Crystal record: In2Al4N5Sb (P3m1)

This crystal was modelled from Ga2Al4N5As (P3m1; itself made from AlN by substitution) by replacing Ga by In, then replacing As by Sb.

We optimised the atoms and lattice with plane-wave r2SCAN in VASP, keeping the symmetry. For comparison we relaxed it with PBEsol (VASP) and the machine-learned potential MACE-MPA-0.

Computing times, on virtual CPUs of a shared Intel Xeon server
Method | k-points | One run
r2SCAN (VASP) | 10×10×2 | not given
r2SCAN (GPAW) | 10×10×2 | 14 min on 8 CPUs
PBEsol (VASP) | 10×10×2 | not given
r2SCAN+D4 (VASP) | 10×10×2 | not given
HSE06 (VASP) | 10×10×2 | not given
MACE-MPA-0 | n/a | under 1 s on 1 CPU
One run is the wall time to compute the 12-atom cell from scratch, at fixed geometry with those k-points, plus any analysis of its bands, orbitals and charges, which differs between methods. HSE06 (VASP) takes its exact exchange from every second k-point along each axis.

A machine-learned potential finds that this structure, once disturbed, distorts and gains at least 15 meV per atom. The density of states is a broadened average over interpolated bands, and can be 20% or more from the value at the Fermi level itself.

Formation energy (eV/atom): r2SCAN gives −0.736, PBEsol gives −0.645, MACE-MPA-0 gives −0.606
Volume per atom (Å³): r2SCAN gives 14.84, PBEsol gives 14.34, MACE-MPA-0 gives 15.18
Density of states within 0.4 eV of E_F (states/eV per atom): r2SCAN gives 0.10, PBEsol gives 0.12

It has no band gap in r2SCAN. It has none in HSE06 either.

At 0 K, MACE-MPA-0 finds almost no stiffness against one strain.

The crystal is trigonal (P3m1). Its primitive cell in POSCAR format:
In2Al4N5Sb
1.0
3.2347 0 0
-1.6174 2.8014 0
0 0 19.6572
N Al In Sb
5 4 2 1
Direct
0.6667 0.3333 0.2141
0.3333 0.6667 0.0898
0.6667 0.3333 0.682
0.6667 0.3333 0.9644
0.3333 0.6667 0.8399
0.6667 0.3333 0.12
0.6667 0.3333 0.5871
0.6667 0.3333 0.8692
0.3333 0.6667 0.9948
0.3333 0.6667 0.2621
0.3333 0.6667 0.7292
0.3333 0.6667 0.4075